Relaxed structures: MgO

In MgO, one Mg atom in 27 was replaced by V or Pd. All runs used one cell of 54 atoms, in which the atoms and the lattice relaxed.

MgO (Fm-3m), relaxed in PBE0-1/3:
{"group": "Fm-3m", "cell": {"a": 4.187}, "sites": [["Mg", "4a", 0, 0, 0], ["O", "4b", 0, 0, 0.5]]}

V substituting for Mg in MgO (Fm-3m), 1 in 27, spin-polarized, relaxed in HSE06:
{"group": "Fm-3m", "cell": {"a": 12.619}, "sites": [["Mg", "24e", 0, 0, 0.3337], ["Mg", "32f", 0.1666, 0.1666, 0.3334], ["Mg", "48h", 0, 0.1668, 0.1668], ["O", "4b", 0, 0, 0.5], ["O", "24e", 0, 0, 0.1694], ["O", "32f", 0.1666, 0.1666, 0.1666], ["O", "48i", 0, 0.1667, 0.3333], ["V", "4a", 0, 0, 0]]}

V substituting for Mg in MgO (Fm-3m), 1 in 27, spin-polarized, relaxed in PBEsol:
{"group": "Fm-3m", "cell": {"a": 12.649}, "sites": [["Mg", "24e", 0, 0, 0.3337], ["Mg", "32f", 0.1666, 0.1666, 0.3334], ["Mg", "48h", 0, 0.1666, 0.1666], ["O", "4b", 0, 0, 0.5], ["O", "24e", 0, 0, 0.1687], ["O", "32f", 0.1666, 0.1666, 0.1666], ["O", "48i", 0, 0.1666, 0.3334], ["V", "4a", 0, 0, 0]]}

V substituting for Mg in MgO (Fm-3m), 1 in 27, spin-polarized, relaxed in r2SCAN:
{"group": "Fm-3m", "cell": {"a": 12.628}, "sites": [["Mg", "24e", 0, 0, 0.3337], ["Mg", "32f", 0.1666, 0.1666, 0.3334], ["Mg", "48h", 0, 0.1668, 0.1668], ["O", "4b", 0, 0, 0.5], ["O", "24e", 0, 0, 0.1695], ["O", "32f", 0.1666, 0.1666, 0.1666], ["O", "48i", 0, 0.1666, 0.3334], ["V", "4a", 0, 0, 0]]}

V substituting for Mg in MgO (Fm-3m), 1 in 27, spin-polarized, relaxed in r2SCAN+D3(BJ):
{"group": "Fm-3m", "cell": {"a": 12.566}, "sites": [["Mg", "24e", 0, 0, 0.3337], ["Mg", "32f", 0.1666, 0.1666, 0.3334], ["Mg", "48h", 0, 0.1668, 0.1668], ["O", "4b", 0, 0, 0.5], ["O", "24e", 0, 0, 0.1695], ["O", "32f", 0.1666, 0.1666, 0.1666], ["O", "48i", 0, 0.1666, 0.3334], ["V", "4a", 0, 0, 0]]}

V substituting for Mg in MgO (Fm-3m), 1 in 27, spin-polarized, relaxed in PBE0-1/3:
{"group": "Fm-3m", "cell": {"a": 12.576}, "sites": [["Mg", "24e", 0, 0, 0.3337], ["Mg", "32f", 0.1666, 0.1666, 0.3334], ["Mg", "48h", 0, 0.1669, 0.1669], ["O", "4b", 0, 0, 0.5], ["O", "24e", 0, 0, 0.1695], ["O", "32f", 0.1666, 0.1666, 0.1666], ["O", "48i", 0, 0.1667, 0.3333], ["V", "4a", 0, 0, 0]]}

Pd substituting for Mg in MgO (Fm-3m), 1 in 27, spin-polarized, relaxed in HSE06:
{"group": "Fm-3m", "cell": {"a": 12.65}, "sites": [["Mg", "24e", 0, 0, 0.3346], ["Mg", "32f", 0.1665, 0.1665, 0.3335], ["Mg", "48h", 0, 0.1671, 0.1671], ["O", "4b", 0, 0, 0.5], ["O", "24e", 0, 0, 0.1739], ["O", "32f", 0.1665, 0.1665, 0.1665], ["O", "48i", 0, 0.1666, 0.3334], ["Pd", "4a", 0, 0, 0]]}

Pd substituting for Mg in MgO (Fm-3m), 1 in 27, spin-polarized, relaxed in PBEsol:
{"group": "Fm-3m", "cell": {"a": 12.684}, "sites": [["Mg", "24e", 0, 0, 0.3348], ["Mg", "32f", 0.1665, 0.1665, 0.3335], ["Mg", "48h", 0, 0.1669, 0.1669], ["O", "4b", 0, 0, 0.5], ["O", "24e", 0, 0, 0.1741], ["O", "32f", 0.1665, 0.1665, 0.1665], ["O", "48i", 0, 0.1666, 0.3334], ["Pd", "4a", 0, 0, 0]]}

Pd substituting for Mg in MgO (Fm-3m), 1 in 27, spin-polarized, relaxed in r2SCAN:
{"group": "Fm-3m", "cell": {"a": 12.662}, "sites": [["Mg", "24e", 0, 0, 0.3347], ["Mg", "32f", 0.1665, 0.1665, 0.3335], ["Mg", "48h", 0, 0.1671, 0.1671], ["O", "4b", 0, 0, 0.5], ["O", "24e", 0, 0, 0.1744], ["O", "32f", 0.1665, 0.1665, 0.1665], ["O", "48i", 0, 0.1666, 0.3334], ["Pd", "4a", 0, 0, 0]]}

Pd substituting for Mg in MgO (Fm-3m), 1 in 27, spin-polarized, relaxed in r2SCAN+D3(BJ):
{"group": "Fm-3m", "cell": {"a": 12.6}, "sites": [["Mg", "24e", 0, 0, 0.3348], ["Mg", "32f", 0.1665, 0.1665, 0.3335], ["Mg", "48h", 0, 0.1671, 0.1671], ["O", "4b", 0, 0, 0.5], ["O", "24e", 0, 0, 0.1745], ["O", "32f", 0.1665, 0.1665, 0.1665], ["O", "48i", 0, 0.1666, 0.3334], ["Pd", "4a", 0, 0, 0]]}

Pd substituting for Mg in MgO (Fm-3m), 1 in 27, spin-polarized, relaxed in PBE0-1/3:
{"group": "Fm-3m", "cell": {"a": 12.606}, "sites": [["Mg", "24e", 0, 0, 0.3345], ["Mg", "32f", 0.1665, 0.1665, 0.3335], ["Mg", "48h", 0, 0.1672, 0.1672], ["O", "4b", 0, 0, 0.5], ["O", "24e", 0, 0, 0.1737], ["O", "32f", 0.1665, 0.1665, 0.1665], ["O", "48i", 0, 0.1666, 0.3334], ["Pd", "4a", 0, 0, 0]]}
